Relaxed structures: Sr2CaPd4In3

One point defect at a time was put into Sr2CaPd4In3: Pd vacancy (site 2 of 3); In vacancy (5-fold site). The perfect cell has 30 atoms. Its lattice was held, and the atoms relaxed.

Sr2CaPd4In3 (P-4m2), relaxed in r2SCAN:
{"group": "P-4m2", "cell": {"a": 4.734, "c": 10.929}, "sites": [["Ca", "1a", 0, 0, 0], ["In", "1b", 0.5, 0.5, 0], ["In", "2g", 0, 0.5, 0.6156], ["Pd", "1c", 0.5, 0.5, 0.5], ["Pd", "1d", 0, 0, 0.5], ["Pd", "2g", 0, 0.5, 0.859], ["Sr", "2g", 0, 0.5, 0.2765]]}

Sr2CaPd4In3 (started in P-4m2), relaxed in PBEsol (doubtful: it relaxed to a cell whose proportions differ from the given one's by over 8%):
{"group": "C222", "cell": {"a": 6.597, "b": 6.604, "c": 10.941}, "sites": [["Ca", "2a", 0, 0, 0], ["In", "2b", 0, 0.5, 0], ["In", "4k", 0.25, 0.25, 0.3826], ["Pd", "2c", 0, 0.5, 0.5], ["Pd", "2d", 0, 0, 0.5], ["Pd", "4k", 0.25, 0.25, 0.1415], ["Sr", "4k", 0.25, 0.25, 0.7245]]}

A neutral Pd vacancy (site 2 of 3) in Sr2CaPd4In3 (P-4m2), 30-atom cell, relaxed in r2SCAN:
{"group": "C222", "cell": {"a": 6.694, "b": 20.082, "c": 10.929}, "sites": [["Ca", "2a", 0, 0, 0], ["Ca", "4g", 0, 0.3347, 0], ["In", "2b", 0, 0.5, 0], ["In", "4g", 0, 0.1661, 0], ["In", "4k", 0.25, 0.25, 0.6179], ["In", "8l", 0.223, 0.0775, 0.3975], ["Pd", "2c", 0, 0.5, 0.5], ["Pd", "4h", 0, 0.1717, 0.5], ["Pd", "4h", 0, 0.3379, 0.5], ["Pd", "4k", 0.25, 0.25, 0.8611], ["Pd", "8l", 0.2453, 0.0817, 0.1496], ["Sr", "4k", 0.25, 0.25, 0.2788], ["Sr", "8l", 0.2344, 0.417, 0.726]]}

A neutral Pd vacancy (site 2 of 3) in Sr2CaPd4In3 (P-4m2), 30-atom cell, relaxed in PBEsol (doubtful: it relaxed to a cell whose proportions differ from the given one's by over 8%):
{"group": "C222", "cell": {"a": 6.597, "b": 19.813, "c": 10.941}, "sites": [["Ca", "2a", 0, 0, 0], ["Ca", "4g", 0, 0.335, 0], ["In", "2b", 0, 0.5, 0], ["In", "4g", 0, 0.1657, 0], ["In", "4k", 0.25, 0.25, 0.6206], ["In", "8l", 0.2149, 0.0759, 0.3988], ["Pd", "2c", 0, 0.5, 0.5], ["Pd", "4h", 0, 0.1733, 0.5], ["Pd", "4h", 0, 0.3389, 0.5], ["Pd", "4k", 0.25, 0.25, 0.8615], ["Pd", "8l", 0.245, 0.0814, 0.1518], ["Sr", "4k", 0.25, 0.25, 0.2787], ["Sr", "8l", 0.2286, 0.417, 0.7272]]}

A neutral In vacancy (5-fold site) in Sr2CaPd4In3 (P-4m2), 30-atom cell, relaxed in r2SCAN:
29
Lattice="4.7337 -4.7337 0 -4.7331 -9.4668 0 0 0 -10.9292" pbc="T T T"
In 2.367 -7.1 -10.901
In -2.165 -7.167 -10.832
In 2.165 -2.3 -10.832
Pd -2.39 -4.789 -9.352
Pd 2.391 -4.678 -9.352
Pd -2.366 -9.467 -9.303
Sr 0.041 -7.183 -7.878
Sr -0.041 -2.284 -7.878
Sr 0.001 -11.834 -7.829
In -2.399 -4.819 -6.632
In 2.4 -4.648 -6.632
In -2.366 -9.467 -6.538
Pd 2.367 -7.1 -5.438
Pd 0 -4.734 -5.429
Pd -0.006 -13.826 -5.179
Pd 0.007 -9.842 -5.179
Pd -1.955 -11.818 -5.14
Pd -2.778 -7.116 -5.14
In -0.138 -7.228 -4.341
In 0.139 -2.239 -4.341
Pd 0.001 -11.834 -3.07
Sr -2.366 -9.467 -2.951
Sr 2.341 -4.752 -3.047
Sr -2.341 -4.715 -3.047
Pd 0.042 -7.185 -1.602
Pd -0.041 -2.282 -1.602
Ca -0.042 -13.963 -0.143
Ca 0.043 -9.705 -0.143
Ca 0 -4.734 -0.003

A neutral In vacancy (5-fold site) in Sr2CaPd4In3 (P-4m2), 30-atom cell, relaxed in PBEsol (doubtful: it relaxed to a cell whose proportions differ from the given one's by over 8%):
29
Lattice="4.6651 -4.6651 0 -4.6724 -9.3375 0 0 0 -10.9406" pbc="T T T"
In 2.33 -7 -10.9
In -2.126 -7.075 -10.845
In 2.121 -2.26 -10.845
Pd -2.362 -4.729 -9.351
Pd 2.357 -4.606 -9.351
Pd -2.339 -9.336 -9.295
Sr 0.039 -7.072 -7.892
Sr -0.044 -2.263 -7.892
Sr -0.006 -11.669 -7.85
In -2.381 -4.76 -6.648
In 2.376 -4.575 -6.648
In -2.339 -9.336 -6.548
Pd 2.33 -7 -5.452
Pd -0.002 -4.668 -5.438
Pd -0.013 -13.621 -5.163
Pd 0 -9.717 -5.163
Pd -1.938 -11.656 -5.135
Pd -2.739 -7.017 -5.135
In -0.138 -7.132 -4.342
In 0.133 -2.203 -4.342
Pd -0.006 -11.669 -3.085
Sr 2.299 -4.69 -3.051
Sr -2.304 -4.645 -3.051
Sr -2.339 -9.336 -2.95
Pd 0.051 -7.089 -1.619
Pd -0.056 -2.246 -1.619
Ca -0.053 -13.763 -0.148
Ca 0.041 -9.574 -0.148
Ca -0.002 -4.668 -0.015
